Relaxed structures: Mo3B2

In Mo3B2, one Mo atom in 18 (12-fold site) was replaced by La or Gd. All runs used one cell of 30 atoms, in which the atoms and the lattice relaxed.

Mo3B2 (P4/mbm), relaxed in PBEsol:
{"group": "P4/mbm", "cell": {"a": 5.986, "c": 3.123}, "sites": [["B", "4g", 0.1135, 0.3865, 0], ["Mo", "2a", 0, 0, 0], ["Mo", "4h", 0.1726, 0.6726, 0.5]]}

La substituting for Mo (12-fold site) in Mo3B2 (P4/mbm), 1 in 18, relaxed in PBEsol:
{"group": "P4/m", "cell": {"a": 6.054, "c": 9.453}, "sites": [["B", "4j", 0.1214, 0.4127, 0], ["B", "8l", 0.1114, 0.3863, 0.3353], ["La", "1a", 0, 0, 0], ["Mo", "1c", 0.5, 0.5, 0], ["Mo", "2g", 0, 0, 0.3443], ["Mo", "2h", 0.5, 0.5, 0.3313], ["Mo", "4k", 0.1771, 0.6722, 0.5], ["Mo", "8l", 0.1757, 0.6708, 0.172]]}

La substituting for Mo (12-fold site) in Mo3B2 (P4/mbm), 1 in 18, relaxed in r2SCAN:
{"group": "P4/m", "cell": {"a": 6.084, "c": 9.534}, "sites": [["B", "4j", 0.1211, 0.4151, 0], ["B", "8l", 0.1104, 0.3871, 0.3355], ["La", "1a", 0, 0, 0], ["Mo", "1c", 0.5, 0.5, 0], ["Mo", "2g", 0, 0, 0.3441], ["Mo", "2h", 0.5, 0.5, 0.3316], ["Mo", "4k", 0.1776, 0.6735, 0.5], ["Mo", "8l", 0.1763, 0.6699, 0.1731]]}

La substituting for Mo (12-fold site) in Mo3B2 (P4/mbm), 1 in 18, relaxed in HSE06:
{"group": "P4/m", "cell": {"a": 6.055, "c": 9.496}, "sites": [["B", "4j", 0.1215, 0.4144, 0], ["B", "8l", 0.1104, 0.3866, 0.3353], ["La", "1a", 0, 0, 0], ["Mo", "1c", 0.5, 0.5, 0], ["Mo", "2g", 0, 0, 0.3443], ["Mo", "2h", 0.5, 0.5, 0.3316], ["Mo", "4k", 0.1785, 0.6749, 0.5], ["Mo", "8l", 0.177, 0.6691, 0.1733]]}

Gd substituting for Mo (12-fold site) in Mo3B2 (P4/mbm), 1 in 18, spin-polarized, relaxed in PBEsol:
{"group": "P4/m", "cell": {"a": 6.03, "c": 9.446}, "sites": [["B", "4j", 0.1183, 0.4032, 0], ["B", "8l", 0.1118, 0.3859, 0.3345], ["Gd", "1a", 0, 0, 0], ["Mo", "1c", 0.5, 0.5, 0], ["Mo", "2g", 0, 0, 0.3399], ["Mo", "2h", 0.5, 0.5, 0.3326], ["Mo", "4k", 0.1764, 0.6738, 0.5], ["Mo", "8l", 0.175, 0.6699, 0.1704]]}

Gd substituting for Mo (12-fold site) in Mo3B2 (P4/mbm), 1 in 18, spin-polarized, relaxed in r2SCAN:
{"group": "P4/m", "cell": {"a": 6.063, "c": 9.509}, "sites": [["B", "4j", 0.1177, 0.4043, 0], ["B", "8l", 0.1108, 0.3866, 0.3347], ["Gd", "1a", 0, 0, 0], ["Mo", "1c", 0.5, 0.5, 0], ["Mo", "2g", 0, 0, 0.3397], ["Mo", "2h", 0.5, 0.5, 0.333], ["Mo", "4k", 0.1769, 0.6748, 0.5], ["Mo", "8l", 0.1756, 0.6691, 0.1711]]}

Gd substituting for Mo (12-fold site) in Mo3B2 (P4/mbm), 1 in 18, spin-polarized, relaxed in HSE06:
{"group": "P4/m", "cell": {"a": 6.035, "c": 9.466}, "sites": [["B", "4j", 0.1182, 0.404, 0], ["B", "8l", 0.111, 0.386, 0.3346], ["Gd", "1a", 0, 0, 0], ["Mo", "1c", 0.5, 0.5, 0], ["Mo", "2g", 0, 0, 0.3401], ["Mo", "2h", 0.5, 0.5, 0.3334], ["Mo", "4k", 0.1776, 0.6758, 0.5], ["Mo", "8l", 0.1761, 0.6684, 0.1712]]}
